Computed properties of HfZr5Si2O16 (I-4m2)

This crystal was derived from Zr3TiO8 (P-42m; itself made from ZrO2 by substitution) by replacing Ti by Si, then replacing 16.7% of the Zr by Hf in an ordered pattern.

Method
r2SCAN: meta-GGA DFT (VASP), gave the structure
HSE06@PBE: hybrid DFT (GPAW), at the r2SCAN geometry
PBEsol: plane-wave DFT (VASP), relaxed for itself

Computing times, on virtual CPUs of a shared server
Method | k-points | One run
r2SCAN (VASP) | 4×4×4 | not given
PBEsol (VASP) | 4×4×4 | not given
LAK (VASP) | 4×4×4 | not given
HSE06@PBE (GPAW) | 2×2×2 | 3.4 min on 6 CPUs
One run is the wall time to compute the 24-atom cell from scratch, at fixed geometry with those k-points, plus any analysis of its bands, orbitals and charges, which differs between methods.

Properties
Property | r2SCAN | HSE06@PBE | PBEsol
Band gap (eV) | 4.34 | 5.88 | 3.87
Formation energy (eV/atom) | −3.597 | n/a | −3.389
Volume per atom (Å³) | 10.56 | n/a | 10.44
Harmonic-mean electron mass (m_e) | 2.695 | n/a | 2.367

In r2SCAN the gap is nearly direct in this ordered cell; the valence edge is mainly O p; the conduction edge is mainly Zr d.

Stability
At 0 K, the machine-learned potential MACE-MPA-0+D3(BJ) finds no imaginary vibration at the zone centre.

Structure
data_HfZr5Si2O16
_symmetry_space_group_name_H-M 'I-4m2'
_symmetry_Int_Tables_number 119
_cell_length_a 7.107
_cell_length_b 7.107
_cell_length_c 10.032
_cell_angle_alpha 90
_cell_angle_beta 90
_cell_angle_gamma 90
loop_
_atom_site_label
_atom_site_fract_x
_atom_site_fract_y
_atom_site_fract_z
O1 0 0.3066 0.4013
O2 0.3042 0 0.098
O3 0 0.1929 0.1548
O4 0.1916 0 0.3471
Si1 0 0 0.2503
Hf1 0 0.5 0.25
Zr1 0.5 0 0.25
Zr2 0.2504 0.2504 0

Hf has 8 O at 2.05 to 2.38 Å; Zr has 8 O at 2.06 to 2.40 Å; Si has 4 O at 1.67 Å.